Relaxed structures: ScGaN2

Biaxial strain was applied to ScGaN2 in the (100) plane. Positive strain is tensile. Indices refer to the conventional cell of the ordered crystal (P2/m). On the cubic axes of the simpler crystal in which Ga and Sc aren't told apart, (100) is of the type {211}. The atoms and the rest of the lattice relaxed, so that the only stress is the imposed one.

ScGaN2 (P2/m), relaxed in HSE06:
{"group": "P2/m", "cell": {"a": 5.313, "b": 3.091, "c": 7.572, "beta": 90.94}, "sites": [["Ga", "1e", 0.5, 0.5, 0], ["Ga", "2m", 0.3319, 0, 0.3277], ["N", "1c", 0, 0, 0.5], ["N", "1h", 0.5, 0.5, 0.5], ["N", "2m", 0.3448, 0, 0.8371], ["N", "2n", 0.1761, 0.5, 0.1697], ["Sc", "1a", 0, 0, 0], ["Sc", "2n", 0.1762, 0.5, 0.6632]]}

ScGaN2 (P2/m), -2.4% biaxial strain in the (100) plane, relaxed in HSE06:
{"group": "P2/m", "cell": {"a": 5.404, "b": 3.017, "c": 7.39, "beta": 91.74}, "sites": [["Ga", "1e", 0.5, 0.5, 0], ["Ga", "2m", 0.3313, 0, 0.3277], ["N", "1c", 0, 0, 0.5], ["N", "1h", 0.5, 0.5, 0.5], ["N", "2m", 0.3453, 0, 0.8391], ["N", "2n", 0.1751, 0.5, 0.1718], ["Sc", "1a", 0, 0, 0], ["Sc", "2n", 0.1786, 0.5, 0.6629]]}

ScGaN2 (P2/m), -2.4% biaxial strain in the (100) plane, relaxed in PBEsol:
{"group": "P2/m", "cell": {"a": 5.397, "b": 3.016, "c": 7.387, "beta": 91.93}, "sites": [["Ga", "1e", 0.5, 0.5, 0], ["Ga", "2m", 0.3295, 0, 0.3285], ["N", "1c", 0, 0, 0.5], ["N", "1h", 0.5, 0.5, 0.5], ["N", "2m", 0.3443, 0, 0.8394], ["N", "2n", 0.1738, 0.5, 0.1721], ["Sc", "1a", 0, 0, 0], ["Sc", "2n", 0.1794, 0.5, 0.6634]]}

ScGaN2 (P2/m), -2.4% biaxial strain in the (100) plane, relaxed in r2SCAN:
{"group": "P2/m", "cell": {"a": 5.416, "b": 3.024, "c": 7.408, "beta": 91.8}, "sites": [["Ga", "1e", 0.5, 0.5, 0], ["Ga", "2m", 0.3309, 0, 0.3277], ["N", "1c", 0, 0, 0.5], ["N", "1h", 0.5, 0.5, 0.5], ["N", "2m", 0.3457, 0, 0.8395], ["N", "2n", 0.1755, 0.5, 0.1722], ["Sc", "1a", 0, 0, 0], ["Sc", "2n", 0.1789, 0.5, 0.663]]}

ScGaN2 (P2/m), -1.2% biaxial strain in the (100) plane, relaxed in HSE06:
{"group": "P2/m", "cell": {"a": 5.357, "b": 3.054, "c": 7.481, "beta": 91.39}, "sites": [["Ga", "1e", 0.5, 0.5, 0], ["Ga", "2m", 0.3314, 0, 0.3277], ["N", "1c", 0, 0, 0.5], ["N", "1h", 0.5, 0.5, 0.5], ["N", "2m", 0.3451, 0, 0.8382], ["N", "2n", 0.1754, 0.5, 0.1709], ["Sc", "1a", 0, 0, 0], ["Sc", "2n", 0.1775, 0.5, 0.6631]]}

ScGaN2 (P2/m), -1.2% biaxial strain in the (100) plane, relaxed in PBEsol:
{"group": "P2/m", "cell": {"a": 5.347, "b": 3.053, "c": 7.478, "beta": 91.61}, "sites": [["Ga", "1e", 0.5, 0.5, 0], ["Ga", "2m", 0.3297, 0, 0.3286], ["N", "1c", 0, 0, 0.5], ["N", "1h", 0.5, 0.5, 0.5], ["N", "2m", 0.3441, 0, 0.8384], ["N", "2n", 0.1742, 0.5, 0.1711], ["Sc", "1a", 0, 0, 0], ["Sc", "2n", 0.1781, 0.5, 0.6638]]}

ScGaN2 (P2/m), -1.2% biaxial strain in the (100) plane, relaxed in r2SCAN:
{"group": "P2/m", "cell": {"a": 5.369, "b": 3.061, "c": 7.499, "beta": 91.45}, "sites": [["Ga", "1e", 0.5, 0.5, 0], ["Ga", "2m", 0.3309, 0, 0.3278], ["N", "1c", 0, 0, 0.5], ["N", "1h", 0.5, 0.5, 0.5], ["N", "2m", 0.3454, 0, 0.8386], ["N", "2n", 0.1759, 0.5, 0.1712], ["Sc", "1a", 0, 0, 0], ["Sc", "2n", 0.1778, 0.5, 0.6633]]}

ScGaN2 (P2/m), +1.2% biaxial strain in the (100) plane, relaxed in HSE06:
{"group": "P2/m", "cell": {"a": 5.27, "b": 3.128, "c": 7.663, "beta": 90.39}, "sites": [["Ga", "1e", 0.5, 0.5, 0], ["Ga", "2m", 0.3328, 0, 0.3277], ["N", "1c", 0, 0, 0.5], ["N", "1h", 0.5, 0.5, 0.5], ["N", "2m", 0.3442, 0, 0.8357], ["N", "2n", 0.1769, 0.5, 0.1683], ["Sc", "1a", 0, 0, 0], ["Sc", "2n", 0.1748, 0.5, 0.6633]]}

ScGaN2 (P2/m), +1.2% biaxial strain in the (100) plane, relaxed in PBEsol:
{"group": "P2/m", "cell": {"a": 5.254, "b": 3.127, "c": 7.66, "beta": 90.66}, "sites": [["Ga", "1e", 0.5, 0.5, 0], ["Ga", "2m", 0.3316, 0, 0.3287], ["N", "1c", 0, 0, 0.5], ["N", "1h", 0.5, 0.5, 0.5], ["N", "2m", 0.3431, 0, 0.8357], ["N", "2n", 0.1758, 0.5, 0.1684], ["Sc", "1a", 0, 0, 0], ["Sc", "2n", 0.175, 0.5, 0.6642]]}

ScGaN2 (P2/m), +1.2% biaxial strain in the (100) plane, relaxed in r2SCAN:
{"group": "P2/m", "cell": {"a": 5.281, "b": 3.136, "c": 7.682, "beta": 90.46}, "sites": [["Ga", "1e", 0.5, 0.5, 0], ["Ga", "2m", 0.3324, 0, 0.3276], ["N", "1c", 0, 0, 0.5], ["N", "1h", 0.5, 0.5, 0.5], ["N", "2m", 0.3446, 0, 0.836], ["N", "2n", 0.1773, 0.5, 0.1685], ["Sc", "1a", 0, 0, 0], ["Sc", "2n", 0.1751, 0.5, 0.6635]]}

ScGaN2 (P2/m), +2.4% biaxial strain in the (100) plane, relaxed in HSE06:
{"group": "P2/m", "cell": {"a": 5.23, "b": 3.165, "c": 7.754, "beta": 90.3}, "sites": [["Ga", "1e", 0.5, 0.5, 0], ["Ga", "2m", 0.3342, 0, 0.6722], ["N", "1c", 0, 0, 0.5], ["N", "1h", 0.5, 0.5, 0.5], ["N", "2m", 0.3434, 0, 0.166], ["N", "2n", 0.1781, 0.5, 0.8334], ["Sc", "1a", 0, 0, 0], ["Sc", "2n", 0.173, 0.5, 0.3365]]}

ScGaN2 (P2/m), +2.4% biaxial strain in the (100) plane, relaxed in PBEsol:
{"group": "P2/m", "cell": {"a": 5.211, "b": 3.164, "c": 7.751, "beta": 90.04}, "sites": [["Ga", "1e", 0.5, 0.5, 0], ["Ga", "2m", 0.3333, 0, 0.6711], ["N", "1c", 0, 0, 0.5], ["N", "1h", 0.5, 0.5, 0.5], ["N", "2m", 0.3422, 0, 0.1662], ["N", "2n", 0.177, 0.5, 0.8335], ["Sc", "1a", 0, 0, 0], ["Sc", "2n", 0.1728, 0.5, 0.3356]]}

ScGaN2 (P2/m), +2.4% biaxial strain in the (100) plane, relaxed in r2SCAN:
{"group": "P2/m", "cell": {"a": 5.24, "b": 3.173, "c": 7.773, "beta": 90.23}, "sites": [["Ga", "1e", 0.5, 0.5, 0], ["Ga", "2m", 0.3338, 0, 0.6723], ["N", "1c", 0, 0, 0.5], ["N", "1h", 0.5, 0.5, 0.5], ["N", "2m", 0.3437, 0, 0.1658], ["N", "2n", 0.1784, 0.5, 0.8333], ["Sc", "1a", 0, 0, 0], ["Sc", "2n", 0.1733, 0.5, 0.3364]]}

ScGaN2 (P2/m), +2.4% biaxial strain in the (100) plane, other dimensions held, relaxed in HSE06:
{"group": "P2/m", "cell": {"a": 5.313, "b": 3.165, "c": 7.753, "beta": 90.98}, "sites": [["Ga", "1e", 0.5, 0.5, 0], ["Ga", "2m", 0.3328, 0, 0.3264], ["N", "1c", 0, 0, 0.5], ["N", "1h", 0.5, 0.5, 0.5], ["N", "2m", 0.344, 0, 0.8359], ["N", "2n", 0.1766, 0.5, 0.1682], ["Sc", "1a", 0, 0, 0], ["Sc", "2n", 0.1759, 0.5, 0.6625]]}

ScGaN2 (P2/m), +2.4% biaxial strain in the (100) plane, other dimensions held, relaxed in PBEsol:
{"group": "P2/m", "cell": {"a": 5.3, "b": 3.164, "c": 7.751, "beta": 91.22}, "sites": [["Ga", "1e", 0.5, 0.5, 0], ["Ga", "2m", 0.3312, 0, 0.3275], ["N", "1c", 0, 0, 0.5], ["N", "1h", 0.5, 0.5, 0.5], ["N", "2m", 0.3427, 0, 0.836], ["N", "2n", 0.1752, 0.5, 0.1684], ["Sc", "1a", 0, 0, 0], ["Sc", "2n", 0.1762, 0.5, 0.6634]]}

ScGaN2 (P2/m), +2.4% biaxial strain in the (100) plane, other dimensions held, relaxed in r2SCAN:
{"group": "P2/m", "cell": {"a": 5.324, "b": 3.173, "c": 7.772, "beta": 91.04}, "sites": [["Ga", "1e", 0.5, 0.5, 0], ["Ga", "2m", 0.3323, 0, 0.3263], ["N", "1c", 0, 0, 0.5], ["N", "1h", 0.5, 0.5, 0.5], ["N", "2m", 0.3442, 0, 0.8361], ["N", "2n", 0.1768, 0.5, 0.1685], ["Sc", "1a", 0, 0, 0], ["Sc", "2n", 0.1763, 0.5, 0.6626]]}
